Relaxed structures: MgZr5In6

One point defect at a time was put into MgZr5In6: Zr vacancy (next to 8 In, 1 Mg and 3 Zr); In interstitial. The perfect cell has 24 atoms. Its lattice was held, and the atoms relaxed.

A neutral Zr vacancy (next to 8 In, 1 Mg and 3 Zr) in MgZr5In6 (P-1), 24-atom cell, relaxed in r2SCAN:
23
Lattice="7.6552 -3.1398 0.0077 0.0021 -6.2795 -5.4527 0.0021 6.2795 -5.4527" pbc="T T T"
In 5.109 -1.6 -9.979
Zr 2.53 -0.005 -9.202
In 7.657 -4.686 -8.155
In 0.016 1.538 -8.166
Zr 5.103 -0.023 -7.318
Zr 5.14 -3.14 -7.149
In 2.517 -4.717 -6.409
In 2.548 -1.554 -6.387
In 2.558 1.559 -6.382
Zr 7.646 0.013 -5.464
Zr 7.65 -6.292 -5.449
Mg 7.644 3.13 -5.45
Mg 0.221 0.011 -5.278
In 5.131 -4.693 -4.518
In 5.104 -1.547 -4.51
In 5.076 1.556 -4.519
Zr 2.546 -3.075 -3.655
Zr 2.535 3.076 -3.635
In 0.001 -1.569 -2.733
In 7.636 -1.557 -2.715
Zr 5.021 0.024 -1.817
Zr 5.128 -3.137 -1.749
In 2.527 -1.57 -0.957

A neutral Zr vacancy (next to 8 In, 1 Mg and 3 Zr) in MgZr5In6 (P-1), 24-atom cell, relaxed in PBEsol:
23
Lattice="7.582 -3.1117 0.0141 -0.0025 -6.2234 -5.3906 -0.0026 6.2234 -5.3907" pbc="T T T"
In 5.051 -1.586 -9.863
Zr 2.502 -0.006 -9.087
In 7.577 -4.647 -8.055
In 0.013 1.526 -8.072
Zr 5.05 -0.023 -7.228
Zr 5.086 -3.109 -7.071
In 2.489 -4.675 -6.335
In 2.521 -1.54 -6.306
In 2.532 1.544 -6.302
Zr 7.572 -6.238 -5.379
Zr 7.568 0.015 -5.395
Mg 7.566 3.102 -5.379
Mg 0.205 0.011 -5.227
In 5.078 -4.649 -4.465
In 5.043 -1.531 -4.454
In 5.016 1.539 -4.461
Zr 2.519 -3.051 -3.612
Zr 2.508 3.052 -3.593
In 0.002 -1.555 -2.702
In 7.56 -1.541 -2.679
Zr 4.971 0.024 -1.791
Zr 5.078 -3.112 -1.73
In 2.505 -1.555 -0.945

A neutral In interstitial in MgZr5In6 (P-1), 24-atom cell, relaxed in r2SCAN:
25
Lattice="7.6552 -3.1398 0.0077 0.0021 -6.2795 -5.4527 0.0021 6.2795 -5.4527" pbc="T T T"
Mg 0.051 0.126 -10.761
In 5.151 -1.469 -9.872
Zr 2.511 0.083 -8.962
Zr 2.69 -3.042 -8.874
In 7.625 -4.72 -8.261
In 7.616 -1.323 -8.268
Zr 5.051 -6.115 -7.154
Zr 5.143 0.091 -7.149
Zr 5.362 -3.035 -6.96
Mg 0.839 0.131 -6.419
In 2.581 -4.602 -6.196
In 2.796 -1.648 -6.216
In 2.836 1.868 -6.201
Zr 0.023 -2.792 -5.3
Zr 0.073 3.048 -5.303
In 4.92 -4.757 -4.373
In 4.932 -1.24 -4.357
In 5.17 1.721 -4.407
In 7.059 -3.006 -4.346
Zr 2.386 0.151 -3.617
Zr 2.592 -3.001 -3.441
In 0.125 -1.597 -2.319
In 0.115 1.873 -2.325
Zr 5.269 -2.984 -1.697
In 2.618 -1.439 -0.739

A neutral In interstitial in MgZr5In6 (P-1), 24-atom cell, relaxed in PBEsol:
25
Lattice="7.582 -3.1117 0.0141 -0.0025 -6.2234 -5.3906 -0.0026 6.2234 -5.3907" pbc="T T T"
Mg 0.043 0.124 -10.639
In 5.092 -1.456 -9.757
Zr 2.478 0.081 -8.855
Zr 2.657 -3.014 -8.771
In 7.546 -4.679 -8.163
In 7.537 -1.312 -8.169
Zr 4.997 -6.061 -7.069
Zr 5.089 0.092 -7.067
Zr 5.308 -3.008 -6.884
Mg 0.827 0.129 -6.344
In 2.551 -4.561 -6.123
In 2.765 -1.636 -6.143
In 2.804 1.851 -6.127
Zr 0.017 -2.759 -5.236
Zr 0.067 3.014 -5.244
In 5.117 1.706 -4.354
In 4.868 -4.715 -4.322
In 6.982 -2.977 -4.287
In 4.878 -1.225 -4.305
Zr 2.356 0.15 -3.567
Zr 2.563 -2.976 -3.397
In 0.123 -1.583 -2.29
In 0.113 1.859 -2.295
Zr 5.219 -2.955 -1.676
In 2.594 -1.427 -0.727
